Relaxed structures: InBiS2

In InBiS2, a fraction x of the Bi atoms was replaced by Sb. Every composition used one cell of 12 atoms with 3 of these sites, and the atoms and the lattice relaxed.

InBiS2 (Cm), relaxed in r2SCAN+rVV10 (our DFT code):
{"group": "Cm", "cell": {"a": 6.937, "b": 4.005, "c": 8.048, "beta": 106.71}, "sites": [["Bi", "2a", 0.4997, 0.5, 0.9992], ["In", "2a", 0.3212, 0.5, 0.4634], ["S", "2a", 0.1015, 0.5, 0.8046], ["S", "2a", 0.4106, 0, 0.2317]]}

InBiS2 (Cm), relaxed in rVV10 (our DFT code):
{"group": "Cm", "cell": {"a": 7.095, "b": 4.096, "c": 8.0, "beta": 107.21}, "sites": [["Bi", "2a", 0.4997, 0.5, 0.9992], ["In", "2a", 0.3251, 0.5, 0.475], ["S", "2a", 0.0986, 0.5, 0.7962], ["S", "2a", 0.4096, 0, 0.2286]]}

InBiS2 (Cm), relaxed in vdW-DF2 (VASP):
{"group": "Cm", "cell": {"a": 7.299, "b": 4.214, "c": 8.33, "beta": 106.99}, "sites": [["Bi", "2a", 0.5, 0.5, 0.9999], ["In", "2a", 0.3215, 0.5, 0.4644], ["S", "2a", 0.1031, 0.5, 0.8095], ["S", "2a", 0.4084, 0, 0.2252]]}

InBiS2 (Cm), relaxed in r2SCAN+rVV10+SOC (our DFT code):
{"group": "Cm", "cell": {"a": 6.945, "b": 4.01, "c": 7.943, "beta": 106.96}, "sites": [["Bi", "2a", 0.0007, 0, 0.0019], ["In", "2a", 0.1779, 0, 0.5342], ["S", "2a", 0.0875, 0.5, 0.7625], ["S", "2a", 0.4009, 0, 0.2024]]}

InBiS2 (Cm), relaxed in LDA (CP2K):
{"group": "Cm", "cell": {"a": 6.874, "b": 3.969, "c": 7.694, "beta": 107.38}, "sites": [["Bi", "2a", 0.0003, 0, 0.0005], ["In", "2a", 0.1735, 0, 0.5217], ["S", "2a", 0.0879, 0.5, 0.764], ["S", "2a", 0.4053, 0, 0.2148]]}

In3Bi2SbS6 (Cm), relaxed in rVV10 (our DFT code):
{"group": "Cm", "cell": {"a": 7.069, "b": 12.244, "c": 8.003, "beta": 107.1}, "sites": [["Bi", "4b", 0.0007, 0.3333, 0.004], ["In", "2a", 0.337, 0.5, 0.4713], ["In", "4b", 0.317, 0.1601, 0.47], ["S", "2a", 0.1237, 0.5, 0.7982], ["S", "2a", 0.4254, 0, 0.232], ["S", "4b", 0.0888, 0.158, 0.8014], ["S", "4b", 0.4026, 0.3242, 0.2287], ["Sb", "2a", 0.4946, 0.5, 0.9872]]}

In3Bi2SbS6 (Cm), relaxed in vdW-DF2 (VASP):
{"group": "Cm", "cell": {"a": 7.302, "b": 12.658, "c": 8.324, "beta": 107.05}, "sites": [["Bi", "4b", 0.4983, 0.167, 0.9898], ["In", "2a", 0.1601, 0, 0.5377], ["In", "4b", 0.1865, 0.3424, 0.5376], ["S", "2a", 0.0619, 0.5, 0.771], ["S", "2a", 0.37, 0, 0.1926], ["S", "4b", 0.1047, 0.1828, 0.7741], ["S", "4b", 0.4103, 0.3436, 0.1882], ["Sb", "2a", 0.0095, 0, 0.0223]]}

In3Bi2SbS6 (Cm), relaxed in r2SCAN+rVV10+SOC (our DFT code):
{"group": "Cm", "cell": {"a": 6.992, "b": 12.098, "c": 7.875, "beta": 107.45}, "sites": [["Bi", "4b", 0.0003, 0.3331, 0.0065], ["In", "2a", 0.3565, 0.5, 0.4656], ["In", "4b", 0.3071, 0.1511, 0.4615], ["S", "2a", 0.1328, 0.5, 0.7953], ["S", "2a", 0.4499, 0, 0.2436], ["S", "4b", 0.0811, 0.155, 0.8028], ["S", "4b", 0.3961, 0.3147, 0.2351], ["Sb", "2a", 0.4907, 0.5, 0.9808]]}

In3Bi2SbS6 (Cm), relaxed in LDA (CP2K):
{"group": "Cm", "cell": {"a": 6.831, "b": 11.823, "c": 7.692, "beta": 107.23}, "sites": [["Bi", "4b", 0.0002, 0.3333, 0.0003], ["In", "2a", 0.1702, 0, 0.5222], ["In", "4b", 0.1772, 0.3353, 0.5258], ["S", "2a", 0.0852, 0.5, 0.7636], ["S", "2a", 0.3862, 0, 0.2114], ["S", "4b", 0.0896, 0.1689, 0.7653], ["S", "4b", 0.412, 0.3406, 0.2101], ["Sb", "2a", 0.0013, 0, 0.0028]]}

In3BiSb2S6 (Cm), relaxed in rVV10 (our DFT code):
{"group": "Cm", "cell": {"a": 6.999, "b": 12.118, "c": 8.005, "beta": 106.94}, "sites": [["Bi", "2a", 0.1665, 0.5, 0.0012], ["In", "2a", 0.485, 0, 0.4686], ["In", "4b", 0.4927, 0.3312, 0.4709], ["S", "2a", 0.0713, 0, 0.2251], ["S", "2a", 0.2481, 0, 0.8033], ["S", "4b", 0.0787, 0.337, 0.2285], ["S", "4b", 0.2779, 0.3252, 0.8025], ["Sb", "4b", 0.1648, 0.1663, 0.9974]]}

In3BiSb2S6 (Cm), relaxed in vdW-DF2 (VASP):
{"group": "Cm", "cell": {"a": 7.218, "b": 12.507, "c": 8.354, "beta": 106.69}, "sites": [["Bi", "2a", 0.1683, 0.5, 0.0132], ["In", "2a", 0.4797, 0, 0.4596], ["In", "4b", 0.4907, 0.3299, 0.4596], ["S", "2a", 0.064, 0, 0.2199], ["S", "2a", 0.2461, 0, 0.8151], ["S", "4b", 0.0841, 0.3409, 0.2275], ["S", "4b", 0.2857, 0.3234, 0.8145], ["Sb", "4b", 0.16, 0.1657, 0.9931]]}

In3BiSb2S6 (Cm), relaxed in LDA (CP2K):
{"group": "Cm", "cell": {"a": 6.773, "b": 11.725, "c": 7.686, "beta": 107.12}, "sites": [["Bi", "2a", 0.1678, 0.5, 0.0032], ["In", "2a", 0.345, 0.5, 0.5277], ["In", "4b", 0.3398, 0.1677, 0.5236], ["S", "2a", 0.0871, 0, 0.2077], ["S", "2a", 0.2568, 0, 0.768], ["S", "4b", 0.0607, 0.3255, 0.2086], ["S", "4b", 0.2547, 0.3347, 0.7662], ["Sb", "4b", 0.1669, 0.1666, 0.9998]]}

InSbS2 (Cm), relaxed in r2SCAN+rVV10 (our DFT code):
{"group": "Cm", "cell": {"a": 6.755, "b": 3.9, "c": 8.094, "beta": 106.16}, "sites": [["In", "2a", 0.3192, 0.5, 0.4572], ["S", "2a", 0.1046, 0.5, 0.814], ["S", "2a", 0.4091, 0, 0.2275], ["Sb", "2a", 0.0001, 0, 0.0003]]}

InSbS2 (Cm), relaxed in rVV10 (our DFT code):
{"group": "Cm", "cell": {"a": 6.938, "b": 4.005, "c": 7.996, "beta": 106.83}, "sites": [["In", "2a", 0.3238, 0.5, 0.471], ["S", "2a", 0.1012, 0.5, 0.8039], ["S", "2a", 0.4083, 0, 0.2249], ["Sb", "2a", 0.4998, 0.5, 0.9992]]}

InSbS2 (Cm), relaxed in vdW-DF2 (VASP):
{"group": "Cm", "cell": {"a": 7.148, "b": 4.122, "c": 8.338, "beta": 106.63}, "sites": [["In", "2a", 0.1801, 0, 0.5398], ["S", "2a", 0.0932, 0.5, 0.7778], ["S", "2a", 0.3947, 0, 0.1836], ["Sb", "2a", 0.499, 0.5, 0.9998]]}

InSbS2 (Cm), relaxed in LDA (CP2K):
{"group": "Cm", "cell": {"a": 6.707, "b": 3.873, "c": 7.686, "beta": 106.96}, "sites": [["In", "2a", 0.1744, 0, 0.5246], ["S", "2a", 0.0896, 0.5, 0.769], ["S", "2a", 0.4027, 0, 0.2069], ["Sb", "2a", 0.0003, 0, 0.0004]]}
